Crystal record: ZrSn3Te8 (R-3m)

This crystal was built from ZrSn3S8 (R-3m; itself made from SnS2 by substitution) by replacing S by Te.

Structure relaxed by PBEsol in the program VASP. Relaxed separately: the machine-learned potential PET-OMat-S.

Computing times, on virtual CPUs of a shared server
Method | k-points | One run
PBEsol (VASP) | 6×6×6 | 2.5 min on 8 CPUs
PET-OMat-S | n/a | under 1 s on 1 CPU
One run is the wall time to compute the 12-atom cell from scratch, at fixed geometry with those k-points, plus any analysis of its bands, orbitals and charges, which differs between methods.

The density of states is a broadened average over interpolated bands, and can be 20% or more from the value at the Fermi level itself.

{"space_group": "R-3m (No. 166, hexagonal axes)", "abc_angstrom": [8.069, 8.069, 19.775], "angles": [90, 90, 120], "sites": [["Te", "18h", 0.1581, 0.3162, 0.0907], ["Te", "6c", 0, 0, 0.2393], ["Zr", "3b", 0, 0, 0.5], ["Sn", "9e", 0, 0.5, 0]]}

Property | Method and value
Formation energy (eV/atom) | PBEsol gives −0.253, PET-OMat-S gives −0.287
Volume per atom (Å³) | PBEsol gives 30.97, PET-OMat-S gives 33.82
Bulk modulus (GPa) | PET-OMat-S gives 21
Density of states within 0.4 eV of E_F (states/eV per atom) | PBEsol gives 0.62

It has no band gap in PBEsol, and the states at the Fermi level are mainly Te p.

At 0 K, PET-OMat-S finds no imaginary vibration at the zone centre.